Relaxed structures: CuNi2IO6

In CuNi2IO6, every Ni atom was replaced by Cr, Mn, Fe or Co. Each began in the structure of CuNi2IO6, and the atoms and the lattice relaxed within its symmetry.

CuNi2IO6 (R3), spin-polarized, relaxed in r2SCAN:
{"group": "R3", "cell": {"a": 5.15, "c": 14.004}, "sites": [["Cu", "3a", 0, 0, 0.0068], ["I", "3a", 0, 0, 0.5221], ["Ni", "3a", 0, 0, 0.2122], ["Ni", "3a", 0, 0, 0.7218], ["O", "9b", 0.0043, 0.3588, 0.7848], ["O", "9b", 0.0434, 0.6747, 0.2784]]}

CuCr2IO6 (R3), spin-polarized, relaxed in PBEsol:
{"group": "R3", "cell": {"a": 5.261, "c": 13.201}, "sites": [["Cr", "3a", 0, 0, 0.217], ["Cr", "3a", 0, 0, 0.7199], ["Cu", "3a", 0, 0, 0.9689], ["I", "3a", 0, 0, 0.5], ["O", "9b", 0.062, 0.3411, 0.7969], ["O", "9b", 0.0634, 0.6986, 0.2853]]}

CuMn2IO6 (R3), spin-polarized, relaxed in PBEsol:
{"group": "R3", "cell": {"a": 5.277, "c": 13.848}, "sites": [["Cu", "3a", 0, 0, 0.0323], ["I", "3a", 0, 0, 0.4858], ["Mn", "3a", 0, 0, 0.2743], ["Mn", "3a", 0, 0, 0.7912], ["O", "9b", 0.0159, 0.3949, 0.5359], ["O", "9b", 0.0241, 0.6305, 0.0522]]}

CuFe2IO6 (R3), spin-polarized, not the ground state, unstable to distortion according to a learned potential, relaxed in PBEsol:
{"group": "R3", "cell": {"a": 5.31, "c": 13.861}, "sites": [["Cu", "3a", 0, 0, 0.009], ["Fe", "3a", 0, 0, 0.2165], ["Fe", "3a", 0, 0, 0.7312], ["I", "3a", 0, 0, 0.5159], ["O", "9b", 0.052, 0.3553, 0.7832], ["O", "9b", 0.0525, 0.6856, 0.2767]]}

CuCo2IO6 (R3), spin-polarized, unstable to distortion according to a learned potential, relaxed in PBEsol:
{"group": "R3", "cell": {"a": 5.218, "c": 13.344}, "sites": [["Co", "3a", 0, 0, 0.2693], ["Co", "3a", 0, 0, 0.7933], ["Cu", "3a", 0, 0, 0.9969], ["I", "3a", 0, 0, 0.4861], ["O", "9b", 0.0193, 0.6253, 0.0554], ["O", "9b", 0.0281, 0.4078, 0.5453]]}

CuFe2IO6 (R3), held on the lattice of CuNi2IO6, spin-polarized, relaxed in r2SCAN:
{"group": "R3", "cell": {"a": 5.15, "c": 14.005}, "sites": [["Cu", "3a", 0, 0, 0.0067], ["Fe", "3a", 0, 0, 0.2167], ["Fe", "3a", 0, 0, 0.7251], ["I", "3a", 0, 0, 0.5147], ["O", "9b", 0.0517, 0.6841, 0.2779], ["O", "9b", 0.054, 0.3531, 0.7852]]}

CuFe2IO6 (R3), held on the lattice of CuNi2IO6, spin-polarized, relaxed in PBEsol (doubtful):
{"group": "R3", "cell": {"a": 5.208, "c": 13.285}, "sites": [["Cu", "3a", 0, 0, 0.9806], ["Fe", "3a", 0, 0, 0.2081], ["Fe", "3a", 0, 0, 0.7289], ["I", "3a", 0, 0, 0.5103], ["O", "9b", 0.0624, 0.7087, 0.2801], ["O", "9b", 0.0736, 0.3556, 0.7947]]}
